Computed properties of Be2Zn4S2Te3Se (C2)

This crystal was built from BeZn2SSe2 (Imm2; itself made from ZnSe by substitution) by replacing 75% of the Se by Te in an ordered pattern.

We optimised the atoms and lattice with plane-wave r2SCAN, keeping the symmetry. We then ran the hybrid HSE06 on the result. For comparison we relaxed it with PBEsol.

Computing times, on virtual CPUs of a shared AMD EPYC server
Method | k-points | One run
r2SCAN | 5×5×5 | 2.3 min on 1 CPU
PBEsol | 5×5×5 | 82 s on 1 CPU
r2SCAN+D3(BJ) | 5×5×5 | 90 s on 1 CPU
HSE06 | 3×3×3 | 62 s on 2 CPUs
One run is the wall time to compute the 12-atom cell from scratch, at fixed geometry with those k-points, plus any analysis of its bands, orbitals and charges, which differs between methods.

Spin-orbit coupling is left out of the properties listed below, though the crystal holds Te. The formation energy's elemental references include the S8 molecule.

Property | Method and value
Band gap (eV) | r2SCAN gives 1.87, HSE06 gives 2.32, PBEsol gives 1.33
Formation energy (eV/atom) | r2SCAN gives −0.688, PBEsol gives −0.543
Volume per atom (Å³) | r2SCAN gives 22.44, PBEsol gives 21.93
Mean static permittivity | r2SCAN gives 10.1, PBEsol gives 10.6

In r2SCAN the gap is direct in this ordered cell.

At 0 K, r2SCAN finds no imaginary vibration at the zone centre. Its r2SCAN energy of mixing from BeZn2SSe2 and BeZn2STe2 in the Imm2 structure is +8 meV/atom.

The crystal is monoclinic (C2). Its primitive cell in extended XYZ format, in Å:
12
Lattice="-3.9957 3.9697 0 -3.9971 -3.9711 0 -1.9985 -1.9856 8.4851" pbc="T T T"
Be -5.915 -1.991 2.984
Be -2.079 -1.981 2.984
S -5.995 -0.001 4.026
S -1.998 0 4.055
Zn -4.007 -3.865 0.153
Zn -3.986 -0.107 0.153
Zn -7.969 -0.023 5.332
Zn -4.02 0.021 5.332
Te -7.993 -1.987 7.013
Te -3.997 -1.986 6.981
Te -3.996 1.985 1.675
Se -3.997 -1.986 1.738